Crystal record: CsCdP (P63/mmc)

CsCdP was built from KCdP (P63/mmc) by replacing K by Cs.

Method
HSE06: hybrid DFT (VASP), gave the structure
r2SCAN: meta-GGA DFT (VASP), relaxed for itself
PET-OMat-S: machine-learned potential, relaxed for itself
TPSS: meta-GGA DFT (Quantum ESPRESSO), at the HSE06 geometry

Computing times, on virtual CPUs of a shared Intel Xeon server
Method | k-points | One run
HSE06 (VASP) | 4×4×2 | not given
r2SCAN (VASP) | 7×7×3 | not given
TPSS (Quantum ESPRESSO) | 7×7×3 | 6.5 min on 2 CPUs
B3LYP (Quantum ESPRESSO) | 4×4×2 | 4.7 min on 16 CPUs
PET-OMat-S | n/a | under 1 s on 1 CPU
One run is the wall time to compute the 6-atom cell from scratch, at fixed geometry with those k-points, plus any analysis of its bands, orbitals and charges, which differs between methods. Semilocal runs correct the energies, forces and stresses of HSE06 (VASP) for a coarse k-mesh, and a single run's time leaves them out.

The formation energy's elemental references include orthorhombic P. The HSE06 k-mesh is coarse, which can put its gap about 0.05 eV off.

Structure
data_CsCdP
_symmetry_space_group_name_H-M 'P63/mmc'
_symmetry_Int_Tables_number 194
_cell_length_a 4.441
_cell_length_b 4.441
_cell_length_c 11.593
_cell_angle_alpha 90
_cell_angle_beta 90
_cell_angle_gamma 120
loop_
_atom_site_label
_atom_site_fract_x
_atom_site_fract_y
_atom_site_fract_z
P1 0.6667 0.3333 0.25
Cs1 0 0 0
Cd1 0.3333 0.6667 0.25

Properties
Property | Method and value
Band gap (eV) | HSE06 gives 0.98, r2SCAN gives 0.67, TPSS gives 0.36
Formation energy (eV/atom) | HSE06 gives −0.365, r2SCAN gives −0.448, PET-OMat-S gives −0.323
Volume per atom (Å³) | HSE06 gives 33.00, r2SCAN gives 32.82, PET-OMat-S gives 33.77
Bulk modulus (GPa) | PET-OMat-S gives 25
Harmonic-mean electron mass (m_e) | r2SCAN gives 0.081
Harmonic-mean hole mass (m_e) | r2SCAN gives 0.14

In HSE06 the gap is direct; the valence edge is mainly P p; the conduction edge is mainly P s and Cd s. GAM in the program VASP disagrees on the formation energy, giving −0.123 eV/atom. PBEsol+D3(BJ) in the program VASP disagrees on the volume per atom, giving 30.15 Å³.

Stability
At 0 K, HSE06 finds no imaginary vibration at the zone centre.